Relaxed structures: Pb4S2SeTe

A uniaxial stress strained Pb4S2SeTe along [010]. Positive strain is tensile. Indices refer to the conventional cell of the ordered crystal (Cmmm). On the tetragonal axes of the simpler crystal in which Se and Te aren't told apart, [010] is of the type <001>. The atoms and the rest of the lattice relaxed, so that the only stress is the imposed one.

Pb4S2SeTe (Cmmm), -2% uniaxial strain along [010], relaxed in PBEsol (VASP):
{"group": "Cmmm", "cell": {"a": 8.635, "b": 11.965, "c": 4.32}, "sites": [["Pb", "4g", 0.2394, 0.5, 0], ["Pb", "4j", 0, 0.2554, 0.5], ["S", "4e", 0.25, 0.25, 0], ["Se", "2c", 0, 0.5, 0.5], ["Te", "2d", 0, 0, 0.5]]}

Pb4S2SeTe (Cmmm), -1% uniaxial strain along [010], relaxed in PBEsol (VASP):
{"group": "Cmmm", "cell": {"a": 8.631, "b": 12.087, "c": 4.316}, "sites": [["Pb", "4g", 0.2392, 0.5, 0], ["Pb", "4j", 0, 0.2552, 0.5], ["S", "4e", 0.25, 0.25, 0], ["Se", "2c", 0, 0.5, 0.5], ["Te", "2d", 0, 0, 0.5]]}

Pb4S2SeTe (Cmmm), +1% uniaxial strain along [010], relaxed in PBEsol (VASP):
{"group": "Cmmm", "cell": {"a": 8.627, "b": 12.331, "c": 4.306}, "sites": [["Pb", "4g", 0.2389, 0.5, 0], ["Pb", "4j", 0, 0.2548, 0.5], ["S", "4e", 0.25, 0.25, 0], ["Se", "2c", 0, 0.5, 0.5], ["Te", "2d", 0, 0, 0.5]]}

Pb4S2SeTe (Cmmm), +2% uniaxial strain along [010], relaxed in PBEsol (VASP):
{"group": "Cmmm", "cell": {"a": 8.623, "b": 12.453, "c": 4.302}, "sites": [["Pb", "4g", 0.2387, 0.5, 0], ["Pb", "4j", 0, 0.2545, 0.5], ["S", "4e", 0.25, 0.25, 0], ["Se", "2c", 0, 0.5, 0.5], ["Te", "2d", 0, 0, 0.5]]}

Pb4S2SeTe (Cmmm), +2% uniaxial strain along [010], other dimensions held, relaxed in PBEsol (VASP):
{"group": "Cmmm", "cell": {"a": 8.629, "b": 12.453, "c": 4.311}, "sites": [["Pb", "4g", 0.2387, 0.5, 0], ["Pb", "4j", 0, 0.2545, 0.5], ["S", "4e", 0.25, 0.25, 0], ["Se", "2c", 0, 0.5, 0.5], ["Te", "2d", 0, 0, 0.5]]}
